Relaxed structures: CsPbCO3F

In CsPbCO3F, every Pb atom was replaced by Ca, Sn or Ba. Each began in the structure of CsPbCO3F, and the atoms and the lattice relaxed within its symmetry.

CsSnCO3F (P-6m2), unstable to distortion according to a learned potential, relaxed in PBEsol:
{"group": "P-6m2", "cell": {"a": 5.348, "c": 4.862}, "sites": [["C", "1f", "2/3", "1/3", 0.5], ["Cs", "1a", 0, 0, 0], ["F", "1c", "1/3", "2/3", 0], ["O", "3k", 0.3878, 0.1939, 0.5], ["Sn", "1d", "1/3", "2/3", 0.5]]}

CsBaCO3F (P-6m2), relaxed in PBEsol:
{"group": "P-6m2", "cell": {"a": 5.539, "c": 5.092}, "sites": [["Ba", "1d", "1/3", "2/3", 0.5], ["C", "1f", "2/3", "1/3", 0.5], ["Cs", "1a", 0, 0, 0], ["F", "1c", "1/3", "2/3", 0], ["O", "3k", 0.3966, 0.1983, 0.5]]}

CsCaCO3F (P-6m2), held on the lattice of CsPbCO3F, relaxed in r2SCAN:
{"group": "P-6m2", "cell": {"a": 5.415, "c": 4.983}, "sites": [["C", "1f", "2/3", "1/3", 0.5], ["Ca", "1d", "1/3", "2/3", 0.5], ["Cs", "1a", 0, 0, 0], ["F", "1c", "1/3", "2/3", 0], ["O", "3k", 0.3915, 0.1958, 0.5]]}

CsCaCO3F (P-6m2), held on the lattice of CsPbCO3F, relaxed in PBEsol:
{"group": "P-6m2", "cell": {"a": 5.388, "c": 4.944}, "sites": [["C", "1f", "2/3", "1/3", 0.5], ["Ca", "1d", "1/3", "2/3", 0.5], ["Cs", "1a", 0, 0, 0], ["F", "1c", "1/3", "2/3", 0], ["O", "3k", 0.3893, 0.1947, 0.5]]}
